Relaxed structures: GeSi4

Biaxial strain was applied to GeSi4 in the (100) plane. Positive strain is tensile. Indices refer to the conventional cell of the ordered crystal (Cm). On the cubic axes of the simpler crystal in which Si and Ge aren't told apart, (100) is of the type {211}. The atoms and the rest of the lattice relaxed, so that the only stress is the imposed one.

GeSi4 (Cm), relaxed in PBE (GPAW):
{"group": "Cm", "cell": {"a": 12.962, "b": 3.911, "c": 9.573, "beta": 119.5}, "sites": [["Ge", "2a", 0.1009, 0.5, 0.1527], ["Ge", "2a", 0.4992, 0.5, 0.7474], ["Si", "2a", 0.1024, 0.5, 0.9006], ["Si", "2a", 0.2, 0, 0.5517], ["Si", "2a", 0.2041, 0, 0.3068], ["Si", "2a", 0.2969, 0.5, 0.7001], ["Si", "2a", 0.2999, 0.5, 0.95], ["Si", "2a", 0.3968, 0, 0.0983], ["Si", "2a", 0.4002, 0, 0.3484], ["Si", "2a", 0.4997, 0.5, 0.4939]]}

GeSi4 (Cm), -1% biaxial strain in the (100) plane, relaxed in PBE (GPAW):
{"group": "Cm", "cell": {"a": 12.962, "b": 3.872, "c": 9.478, "beta": 118.98}, "sites": [["Ge", "2a", 0.1005, 0.5, 0.1528], ["Ge", "2a", 0.4988, 0.5, 0.7475], ["Si", "2a", 0.0001, 0, 0.4939], ["Si", "2a", 0.1027, 0.5, 0.9005], ["Si", "2a", 0.1997, 0, 0.5517], ["Si", "2a", 0.2044, 0, 0.3067], ["Si", "2a", 0.2972, 0.5, 0.7], ["Si", "2a", 0.2996, 0.5, 0.9501], ["Si", "2a", 0.3972, 0, 0.0982], ["Si", "2a", 0.3999, 0, 0.3486]]}

GeSi4 (Cm), -0.5% biaxial strain in the (100) plane, relaxed in PBE (GPAW):
{"group": "Cm", "cell": {"a": 12.961, "b": 3.892, "c": 9.525, "beta": 119.25}, "sites": [["Ge", "2a", 0.1007, 0.5, 0.1528], ["Ge", "2a", 0.499, 0.5, 0.7475], ["Si", "2a", 0.1025, 0.5, 0.9005], ["Si", "2a", 0.1999, 0, 0.5517], ["Si", "2a", 0.2042, 0, 0.3068], ["Si", "2a", 0.297, 0.5, 0.7001], ["Si", "2a", 0.2998, 0.5, 0.9501], ["Si", "2a", 0.397, 0, 0.0983], ["Si", "2a", 0.4, 0, 0.3485], ["Si", "2a", 0.4999, 0.5, 0.4939]]}

GeSi4 (Cm), +0.5% biaxial strain in the (100) plane, relaxed in PBE (GPAW):
{"group": "Cm", "cell": {"a": 12.963, "b": 3.931, "c": 9.621, "beta": 119.76}, "sites": [["Ge", "2a", 0.101, 0.5, 0.1527], ["Ge", "2a", 0.4993, 0.5, 0.7474], ["Si", "2a", 0.1022, 0.5, 0.9007], ["Si", "2a", 0.2002, 0, 0.5516], ["Si", "2a", 0.2039, 0, 0.3069], ["Si", "2a", 0.2967, 0.5, 0.7002], ["Si", "2a", 0.3, 0.5, 0.9499], ["Si", "2a", 0.3966, 0, 0.0983], ["Si", "2a", 0.4003, 0, 0.3483], ["Si", "2a", 0.4996, 0.5, 0.494]]}

GeSi4 (Cm), +1% biaxial strain in the (100) plane, relaxed in PBE (GPAW):
{"group": "Cm", "cell": {"a": 12.965, "b": 3.95, "c": 9.669, "beta": 120.01}, "sites": [["Ge", "2a", 0.0005, 0, 0.2527], ["Ge", "2a", 0.3988, 0, 0.8473], ["Si", "2a", 0.0006, 0, 0.506], ["Si", "2a", 0.0996, 0.5, 0.6518], ["Si", "2a", 0.1035, 0.5, 0.9016], ["Si", "2a", 0.1998, 0, 0.0501], ["Si", "2a", 0.2034, 0, 0.2998], ["Si", "2a", 0.2962, 0.5, 0.693], ["Si", "2a", 0.2996, 0.5, 0.4484], ["Si", "2a", 0.3979, 0, 0.0993]]}

GeSi4 (Cm), +1% biaxial strain in the (100) plane, other dimensions held, relaxed in PBE (GPAW):
{"group": "Cm", "cell": {"a": 12.993, "b": 3.95, "c": 9.669, "beta": 119.75}, "sites": [["Ge", "2a", 0.0006, 0, 0.2526], ["Ge", "2a", 0.3988, 0, 0.8472], ["Si", "2a", 0.0005, 0, 0.5061], ["Si", "2a", 0.0996, 0.5, 0.6517], ["Si", "2a", 0.1035, 0.5, 0.9017], ["Si", "2a", 0.1999, 0, 0.0501], ["Si", "2a", 0.2034, 0, 0.2998], ["Si", "2a", 0.2961, 0.5, 0.6931], ["Si", "2a", 0.2997, 0.5, 0.4484], ["Si", "2a", 0.3978, 0, 0.0994]]}
